Relaxed structures: Ca3RhCu

In Ca3RhCu, a fraction x of the Rh atoms was replaced by Ni. Every composition used one cell of 10 atoms with 2 of these sites, and the atoms and the lattice relaxed.

Ca6NiRhCu2 (Pm), relaxed in PBEsol (VASP):
{"group": "Pm", "cell": {"a": 7.685, "b": 4.17, "c": 8.095, "beta": 111.93}, "sites": [["Ca", "1a", 0.3703, 0, 0.5912], ["Ca", "1a", 0.682, 0, 0.07], ["Ca", "1a", 0.9129, 0, 0.7808], ["Ca", "1b", 0.0943, 0.5, 0.2216], ["Ca", "1b", 0.3181, 0.5, 0.9332], ["Ca", "1b", 0.6244, 0.5, 0.4028], ["Cu", "1a", 0.9521, 0, 0.4321], ["Cu", "1b", 0.0458, 0.5, 0.5687], ["Ni", "1b", 0.6466, 0.5, 0.8089], ["Rh", "1a", 0.3535, 0, 0.1907]]}

Ca3NiCu (P21/m), relaxed in PBEsol (VASP):
{"group": "P2_1/m", "cell": {"a": 7.707, "b": 4.078, "c": 8.241, "beta": 110.12}, "sites": [["Ca", "2e", 0.099, 0.75, 0.2312], ["Ca", "2e", 0.3145, 0.75, 0.9342], ["Ca", "2e", 0.3685, 0.25, 0.5975], ["Cu", "2e", 0.051, 0.75, 0.5746], ["Ni", "2e", 0.3662, 0.25, 0.199]]}
